SrLi2Y3S6 (C2/m)

SrLi2Y3S6 was derived from CaYS2 (R-3m) by replacing 66.7% of the Ca by Li in an ordered pattern, then replacing Ca by Sr.

How was it computed?
r2SCAN: meta-GGA DFT (our DFT code), gave the structure
HSE06: hybrid DFT (our DFT code), relaxed for itself
PBEsol: plane-wave DFT (our DFT code), relaxed for itself

Computing times, on virtual CPUs of a shared AMD EPYC server
Method | k-points | One run
r2SCAN (our DFT code) | 6×6×5 | 95 s on 1 CPU
PBEsol (our DFT code) | 6×6×5 | 48 s on 1 CPU
r2SCAN+SOC (our DFT code) | 6×6×5 | 1.9 min on 2 CPUs
HSE06 (our DFT code) | 6×6×5 | 88 s on 6 CPUs
One run is the wall time to compute the 12-atom cell from scratch, at fixed geometry with those k-points, plus any analysis of its bands, orbitals and charges, which differs between methods.

The formation energy's elemental references include the S8 molecule. HSE06 tends to make a metal's bands too wide and its moments too large, so a GGA is often nearer to measurement. The density of states is a broadened average over interpolated bands, and can be 20% or more from the value at the Fermi level itself.

Where are the atoms?
The crystal is monoclinic (C2/m). Its primitive cell in POSCAR format:
SrLi2Y3S6
1.0
-5.8992 -3.4059 -0.0011
0.0004 -6.8126 -0.0005
1.9673 1.1358 6.5651
S Li Sr Y
6 2 1 3
Direct
0.2465 0.991 0.7394
0.5886 0.3333 0.7393
0.9041 0.6757 0.7394
0.078 0.3333 0.2607
0.4202 0.6757 0.2606
0.7625 0.991 0.2606
0.0011 0.9978 0
0.6656 0.6689 0
0.3333 0.3333 0
0.1672 0.6657 0.5
0.4995 0.001 0.5
0.8333 0.3333 0.5

What does the calculation predict?
Method | Formation energy (eV/atom) | Volume per atom (Å³) | Bulk modulus (GPa) | Density of states within 0.4 eV of E_F (states/eV per atom)
r2SCAN | −2.215 | 21.99 | 58 | 0.24
HSE06 | −2.112 | 21.79 | 58 | 0.21
PBEsol | −1.992 | 21.16 | 59 | 0.22

It has no band gap in r2SCAN, and the states at the Fermi level are mainly Y d. It has none in HSE06 either. r2SCAN-L in the program VASP has no result, as its relaxation didn't settle in 14 steps.

What is known of its stability?
At 0 K, PBEsol finds no imaginary vibration at the zone centre.